AuBNI (P3m1)

This crystal was built from AuBNCl (P3m1; itself made from ZnSe by substitution) by replacing Cl by I.

rev-vdW-DF2: plane-wave DFT (VASP), gave the structure

Computing times, on virtual CPUs of a shared server
Method | k-points | One run
rev-vdW-DF2 (VASP) | 12×12×5 | 2.2 min on 1 CPU
r2SCAN (VASP) | 12×12×5 | 4.5 min on 1 CPU
One run is the wall time to compute the 4-atom cell from scratch, at fixed geometry with those k-points, plus any analysis of its bands, orbitals and charges, which differs between methods.

The cell's proportions changed by 36% as it relaxed. A machine-learned potential finds that this structure, once disturbed, distorts and gains at least 397 meV per atom. The density of states is a broadened average over interpolated bands, and can be 20% or more from the value at the Fermi level itself. The formation energy's elemental references include the I2 molecule. The Fermi velocity is from interpolated bands, which at times puts it 10 to 20% too low.

Method | Formation energy (eV/atom) | Volume per atom (Å³) | Density of states at E_F (states/eV per atom) | Mean Fermi velocity (10⁵ m/s)
rev-vdW-DF2 | 0.676 | 18.76 | 0.26 | 2.3

It has no band gap in rev-vdW-DF2.

In rev-vdW-DF2 it is unstable against its elements.

The crystal is trigonal (P3m1). Its primitive cell in POSCAR format:
AuBNI
1.0
3.7106 0 0
-1.8553 3.2135 0
0 0 6.2918
B N I Au
1 1 1 1
Direct
0.3333 0.6667 0.104
0.3333 0.6667 0.3138
0.6667 0.3333 0.882
0.6667 0.3333 0.4502